Relaxed structures: MgBeSi2P4

In MgBeSi2P4, one Si atom in 10 (site 1 of 2) was replaced by Ga or In. All runs used one cell of 40 atoms, in which the atoms and the lattice relaxed.

Ga substituting for Si (site 1 of 2) in MgBeSi2P4 (I-4), 1 in 10, relaxed in r2SCAN (VASP):
{"group": "I-4", "cell": {"a": 11.967, "c": 10.516}, "sites": [["Be", "2c", 0, 0.5, 0.25], ["Be", "8g", 0.1018, 0.7995, 0.755], ["Ga", "2b", 0, 0, 0.5], ["Mg", "2a", 0, 0, 0], ["Mg", "8g", 0.0976, 0.2961, 0.4994], ["P", "8g", 0.0396, 0.6489, 0.1308], ["P", "8g", 0.0503, 0.1404, 0.3562], ["P", "8g", 0.0525, 0.1622, 0.868], ["P", "8g", 0.0612, 0.6497, 0.6363], ["P", "8g", 0.2404, 0.2551, 0.1325], ["Si", "2d", 0, 0.5, 0.75], ["Si", "8g", 0.0983, 0.7986, 0.2465], ["Si", "8g", 0.1007, 0.3019, 0.9996]]}

Ga substituting for Si (site 1 of 2) in MgBeSi2P4 (I-4), 1 in 10, relaxed in PBEsol (VASP):
{"group": "I-4", "cell": {"a": 11.923, "c": 10.511}, "sites": [["Be", "2c", 0, 0.5, 0.25], ["Be", "8g", 0.1017, 0.799, 0.7556], ["Ga", "2b", 0, 0, 0.5], ["Mg", "2a", 0, 0, 0], ["Mg", "8g", 0.0973, 0.2955, 0.499], ["P", "8g", 0.0395, 0.6476, 0.1315], ["P", "8g", 0.0514, 0.1627, 0.8673], ["P", "8g", 0.0514, 0.1393, 0.3551], ["P", "8g", 0.0614, 0.6509, 0.6372], ["P", "8g", 0.2403, 0.2541, 0.1332], ["Si", "2d", 0, 0.5, 0.75], ["Si", "8g", 0.0983, 0.7986, 0.2463], ["Si", "8g", 0.1007, 0.3021, 0.9996]]}

In substituting for Si (site 1 of 2) in MgBeSi2P4 (I-4), 1 in 10, spin-polarized, relaxed in r2SCAN (VASP):
{"group": "I-4", "cell": {"a": 11.968, "c": 10.64}, "sites": [["Be", "2c", 0, 0.5, 0.25], ["Be", "8g", 0.1031, 0.7968, 0.761], ["In", "2b", 0, 0, 0.5], ["Mg", "2a", 0, 0, 0], ["Mg", "8g", 0.0955, 0.2948, 0.5001], ["P", "8g", 0.0401, 0.6464, 0.128], ["P", "8g", 0.0535, 0.1629, 0.8703], ["P", "8g", 0.0536, 0.1474, 0.3446], ["P", "8g", 0.0612, 0.6503, 0.6382], ["P", "8g", 0.2417, 0.7422, 0.3694], ["Si", "2d", 0, 0.5, 0.75], ["Si", "8g", 0.0987, 0.7966, 0.2418], ["Si", "8g", 0.1014, 0.3036, 0.9992]]}

In substituting for Si (site 1 of 2) in MgBeSi2P4 (I-4), 1 in 10, spin-polarized, relaxed in PBEsol (VASP):
{"group": "I-4", "cell": {"a": 11.921, "c": 10.632}, "sites": [["Be", "2c", 0, 0.5, 0.25], ["Be", "8g", 0.1029, 0.7961, 0.7619], ["In", "2b", 0, 0, 0.5], ["Mg", "2a", 0, 0, 0], ["Mg", "8g", 0.095, 0.2937, 0.4998], ["P", "8g", 0.0402, 0.645, 0.1285], ["P", "8g", 0.0523, 0.1635, 0.8697], ["P", "8g", 0.0548, 0.1463, 0.3434], ["P", "8g", 0.0614, 0.6516, 0.6393], ["P", "8g", 0.242, 0.2575, 0.1312], ["Si", "2d", 0, 0.5, 0.75], ["Si", "8g", 0.0988, 0.7967, 0.2414], ["Si", "8g", 0.1014, 0.304, 0.9993]]}
